Relaxed structures: Mg5CdO6

One point defect at a time was put into Mg5CdO6: O vacancy (next to 6 Mg); Mg vacancy (site 2 of 3); Cd-on-Mg antisite (site 2 of 3). The perfect cell has 36 atoms. Its lattice was held, and the atoms relaxed.

A neutral O vacancy (next to 6 Mg) in Mg5CdO6 (C2/m), 36-atom cell, relaxed in PBE (VASP):
35
Lattice="5.1029 -4.5974 0.0053 -5.1029 -4.5974 -0.0053 3.7031 0 -7.9216" pbc="T T T"
Mg 3.726 -6.154 -7.911
Mg 3.726 -3.04 -7.911
O 5.095 -7.66 -7.271
O 5.112 -4.597 -7.274
O 5.095 -1.535 -7.271
Mg 6.47 -6.13 -6.647
Mg 1.343 -4.597 -6.626
Mg 6.47 -3.064 -6.647
O 2.788 -6.126 -6.061
O 2.788 -3.069 -6.061
O 7.9 -4.597 -6.049
Mg 4.155 -7.662 -5.333
Mg 4.16 -4.597 -5.346
Mg 4.155 -1.533 -5.333
O 5.402 -6.131 -4.732
O 0.3 -4.597 -4.728
O 5.402 -3.064 -4.732
Cd 1.859 -6.137 -3.964
Cd 6.95 -4.597 -3.951
Cd 1.859 -3.058 -3.964
O -1.698 -6.127 -3.191
O 3.395 -4.597 -3.186
O -1.698 -3.068 -3.191
Mg -0.462 -7.663 -2.581
Mg -0.431 -4.597 -2.627
Mg -0.462 -1.532 -2.581
O 0.913 -6.131 -1.867
O -4.206 -4.597 -1.872
O 0.913 -3.063 -1.867
Mg -2.775 -6.147 -1.284
Mg 2.34 -4.597 -1.267
Mg -2.775 -3.047 -1.284
O 3.703 -6.124 -0.639
O 3.703 -3.07 -0.639
Mg -0.001 0 0

A neutral Mg vacancy (site 2 of 3) in Mg5CdO6 (C2/m), 36-atom cell, spin-polarized, relaxed in PBE (VASP):
35
Lattice="5.1029 -4.5974 0.0053 -5.1029 -4.5974 -0.0053 3.7031 0 -7.9216" pbc="T T T"
Mg 3.629 -6.079 -7.92
Mg -1.352 -4.597 -7.898
Mg 3.629 -3.116 -7.92
O 5.006 -7.557 -7.315
O 5.087 -4.597 -7.284
O 5.006 -1.637 -7.315
Mg 1.368 -7.623 -6.657
Mg 1.368 -1.572 -6.657
O 7.914 -4.597 -6.052
O 2.898 -6.249 -5.986
O 2.898 -2.946 -5.986
Mg -0.88 -6.092 -5.385
Mg 4.138 -4.597 -5.372
Mg -0.88 -3.103 -5.385
O 5.436 -6.13 -4.723
O 5.436 -3.065 -4.723
O 0.208 -4.597 -4.509
Cd 1.853 -6.096 -4.024
Cd -3.226 -4.597 -3.969
Cd 1.853 -3.098 -4.024
O -1.749 -6.166 -3.178
O 3.409 -4.597 -3.203
O -1.749 -3.029 -3.178
Mg -0.448 -7.659 -2.577
Mg -0.457 -4.597 -2.589
Mg -0.448 -1.536 -2.577
O 0.925 -6.136 -1.908
O -4.199 -4.597 -1.864
O 0.925 -3.059 -1.908
Mg 2.342 -4.597 -1.266
Mg -2.767 -6.101 -1.222
Mg -2.767 -3.094 -1.222
O -1.347 -4.597 -0.762
O 3.689 -6.137 -0.64
O 3.689 -3.058 -0.64

A neutral Cd-on-Mg antisite (site 2 of 3) in Mg5CdO6 (C2/m), 36-atom cell, relaxed in PBE (VASP):
36
Lattice="5.1029 -4.5974 0.0053 -5.1029 -4.5974 -0.0053 3.7031 0 -7.9216" pbc="T T T"
O 5.035 -7.582 -7.317
O 5.098 -4.597 -7.275
O 5.035 -1.613 -7.317
Mg 6.464 -6.109 -6.652
Mg 6.464 -3.086 -6.652
Cd 1.357 -4.597 -6.618
O 7.9 -4.597 -6.059
O 2.87 -6.212 -6.022
O 2.87 -2.983 -6.022
Mg 4.15 -7.66 -5.319
Mg 4.19 -4.597 -5.328
Mg 4.15 -1.535 -5.319
O 5.43 -6.136 -4.73
O 5.43 -3.059 -4.73
O 0.212 -4.597 -4.588
Cd 1.857 -6.128 -3.951
Cd -3.238 -4.597 -3.962
Cd 1.857 -3.067 -3.951
O -1.716 -6.146 -3.186
O 3.417 -4.597 -3.204
O -1.716 -3.049 -3.186
Mg -0.452 -7.659 -2.58
Mg -0.456 -4.597 -2.598
Mg -0.452 -1.536 -2.58
O 0.914 -6.132 -1.875
O -4.193 -4.597 -1.864
O 0.914 -3.063 -1.875
Mg -2.766 -6.143 -1.294
Mg 2.332 -4.597 -1.273
Mg -2.766 -3.052 -1.294
O -1.344 -4.597 -0.745
O 3.689 -6.129 -0.646
O 3.689 -3.066 -0.646
Mg 0.001 -6.124 -0.016
Mg 5.08 -4.597 -0.005
Mg 0.001 -3.071 -0.016
